Orthorhombic Fe3PtPdNi from first principles

The starting structure is that of FePd (P4/mmm), with 1/3 of the Pd replaced by Ni and 1/3 of the Pd replaced by Pt in one ordered arrangement.

VASP relaxed the cell in PBE, with PBE PAW potentials (Fe, Ni, Pd, Pt), a 500 eV cutoff, Gaussian smearing of 0.1 eV. That geometry also served for r2SCAN (Quantum ESPRESSO). A copy was also relaxed with the machine-learned potential PET-OMat-S.

Computing times, on virtual CPUs of a shared server
Method | k-points | One run
PBE (VASP) | 15×11×5 | not given
r2SCAN (Quantum ESPRESSO) | 15×11×5 | 27 min on 16 CPUs
PET-OMat-S | n/a | under 1 s on 1 CPU
One run is the wall time to compute the 6-atom cell from scratch, at fixed geometry with those k-points, plus any analysis of its bands, orbitals and charges, which differs between methods.

The density of states is a broadened average over interpolated bands, and can be 20% or more from the value at the Fermi level itself. The spins were started parallel, and another order may lie lower.

The crystal is orthorhombic, Pmm2 (No. 25), with a = 2.671 Å, b = 3.695 Å, c = 7.972 Å. Its sites are Fe 1a (0, 0, 0.987), 1a (0, 0, 0.682), 1a (0, 0, 0.331); Ni 1d (1/2, 1/2, 0.833); Pd 1d (1/2, 1/2, 0.508); Pt 1d (1/2, 1/2, 0.159).

Property | PBE | PET-OMat-S | r2SCAN
Formation energy (eV/atom) | −0.110 | −0.110 | n/a
Spin moment per atom (μB) | 1.65 | n/a | 1.82
Volume per atom (Å³) | 13.12 | 13.04 | n/a
Bulk modulus (GPa) | n/a | 97 | n/a
Density of states at E_F (states/eV per atom) | 0.61 | n/a | 0.55

It has no band gap in PBE, and the states at the Fermi level are mainly Fe d. The force field EAM disagrees on the bulk modulus, giving 159 GPa.

At 0 K, PET-OMat-S finds no imaginary vibration in a supercell of 48 atoms.